Relaxed structures: AuCu2GaTe4

The Ga and Au atoms of AuCu2GaTe4 were arranged in different patterns on the sites that they share. All patterns used one cell of 16 atoms with 4 of these sites, and the atoms and the lattice relaxed.

AuCu2GaTe4 (Fmm2), relaxed in r2SCAN:
{"group": "Fmm2", "cell": {"a": 8.529, "b": 8.555, "c": 11.968}, "sites": [["Au", "4a", 0, 0, 0.9996], ["Cu", "8b", 0.25, 0.25, 0.2497], ["Ga", "4a", 0, 0, 0.5], ["Te", "8c", 0, 0.246, 0.3665], ["Te", "8d", 0.2461, 0, 0.6341]]}

AuCu2GaTe4 (Fmm2), relaxed in PBEsol:
{"group": "Fmm2", "cell": {"a": 8.455, "b": 8.481, "c": 11.89}, "sites": [["Au", "4a", 0, 0, 0.9996], ["Cu", "8b", 0.25, 0.25, 0.2497], ["Ga", "4a", 0, 0, 0.4999], ["Te", "8c", 0, 0.2475, 0.3655], ["Te", "8d", 0.2475, 0, 0.6351]]}

AuCu2GaTe4 (Pmm2), relaxed in r2SCAN:
{"group": "Pmm2", "cell": {"a": 4.23, "b": 8.529, "c": 6.052}, "sites": [["Au", "1b", 0, 0.5, 0.986], ["Cu", "2h", 0.5, 0.2464, 0.5008], ["Ga", "1a", 0, 0, 0.0159], ["Te", "1c", 0.5, 0, 0.7441], ["Te", "1d", 0.5, 0.5, 0.7185], ["Te", "2g", 0, 0.251, 0.2669]]}

AuCu2GaTe4 (Pmm2), relaxed in PBEsol:
{"group": "Pmm2", "cell": {"a": 4.204, "b": 8.462, "c": 5.994}, "sites": [["Au", "1b", 0, 0.5, 0.9865], ["Cu", "2h", 0.5, 0.2461, 0.5005], ["Ga", "1a", 0, 0, 0.0159], ["Te", "1c", 0.5, 0, 0.7407], ["Te", "1d", 0.5, 0.5, 0.718], ["Te", "2g", 0, 0.2529, 0.2689]]}

AuCu2GaTe4 (Amm2), relaxed in r2SCAN:
{"group": "Amm2", "cell": {"a": 4.259, "b": 8.545, "c": 12.0}, "sites": [["Au", "2a", 0, 0, 0.9935], ["Cu", "4e", 0.5, 0.2492, 0.7494], ["Ga", "2a", 0, 0, 0.5072], ["Te", "2b", 0.5, 0, 0.3713], ["Te", "2b", 0.5, 0, 0.8607], ["Te", "4d", 0, 0.249, 0.1342]]}

AuCu2GaTe4 (Amm2), relaxed in PBEsol:
{"group": "Amm2", "cell": {"a": 4.227, "b": 8.478, "c": 11.895}, "sites": [["Au", "2a", 0, 0, 0.9938], ["Cu", "4e", 0.5, 0.2497, 0.2496], ["Ga", "2a", 0, 0, 0.5072], ["Te", "2b", 0.5, 0, 0.3698], ["Te", "2b", 0.5, 0, 0.8601], ["Te", "4d", 0, 0.2476, 0.135]]}
